Computed properties of Sn3S4Se2 (R3)

The starting structure is that of SnS2 (P-3m1), with 1/3 of the S replaced by Se in one ordered arrangement.

Method
Structure relaxed by HSE06+D3 in the program VASP. Relaxed separately: r2SCAN+D3(BJ) (our DFT code) and the machine-learned potential MACE-MPA-0+D3(BJ).

Computing times, on virtual CPUs of a shared AMD EPYC server
Method | k-points | One run
HSE06+D3 (VASP) | 3×3×3 | not given
r2SCAN+D3(BJ) (our DFT code) | 5×5×5 | 64 s on 1 CPU
MS-PBEl (VASP) | 5×5×5 | not given
LAK (VASP) | 5×5×5 | not given
HISS (our DFT code) | 3×3×3 | 1.9 min on 1 CPU
G0W0@r2SCAN (VASP) | 4×4×4 | not given
evGW0@r2SCAN (VASP) | 4×4×4 | not given
MACE-MPA-0+D3(BJ) | n/a | under 1 s on 1 CPU
One run is the wall time to compute the 9-atom cell from scratch, at fixed geometry with those k-points, plus any analysis of its bands, orbitals and charges, which differs between methods. Semilocal runs correct the energies, forces and stresses of HSE06+D3 (VASP) and HISS (our DFT code) for a coarse k-mesh, and a single run's time leaves them out.

The formation energy's elemental references include the S8 molecule. HSE06+D3 (VASP): In tests on layered crystals, this functional mostly had a layer's own lattice within 1%, but put the layers 2 to 3% too far apart. The HSE06+D3 k-mesh is coarse, which can put its gap about 0.05 eV off.

Structure
The crystal is trigonal (R3). Its primitive cell in JSON:
{"lattice_angstrom": [[3.2058, 1.8509, 6.2032], [-3.2058, 1.8509, 6.2032], [0.0, -3.7018, 6.2032]], "species": ["S", "S", "S", "S", "Se", "Se", "Sn", "Sn", "Sn"], "fractional": [[0.7471, 0.4121, 0.078], [0.2582, 0.2582, 0.2582], [0.4121, 0.078, 0.7471], [0.078, 0.7471, 0.4121], [0.9163, 0.9163, 0.9163], [0.583, 0.583, 0.583], [0.6651, 0.005, 0.3351], [0.3351, 0.6651, 0.005], [0.005, 0.3351, 0.6651]]}

Properties
Method | Band gap (eV) | Formation energy (eV/atom) | Volume per atom (Å³) | Bulk modulus (GPa)
HSE06+D3 | 2.05 | n/a | 24.54 | n/a
r2SCAN+D3(BJ) | 1.43 | −0.540 | 24.12 | n/a
MACE-MPA-0+D3(BJ) | n/a | −0.500 | 23.30 | 36

In HSE06+D3 the gap is indirect. The self-consistent evGW0@r2SCAN in the program VASP gives a band gap of 2.26 eV. Local-orbital LDA in the program SIESTA disagrees on the band gap, giving 0.54 eV. rVV10 in our DFT code disagrees on the band gap, giving 0.67 eV.

Stability
At 0 K, rVV10 in our DFT code finds no imaginary vibration at the zone centre.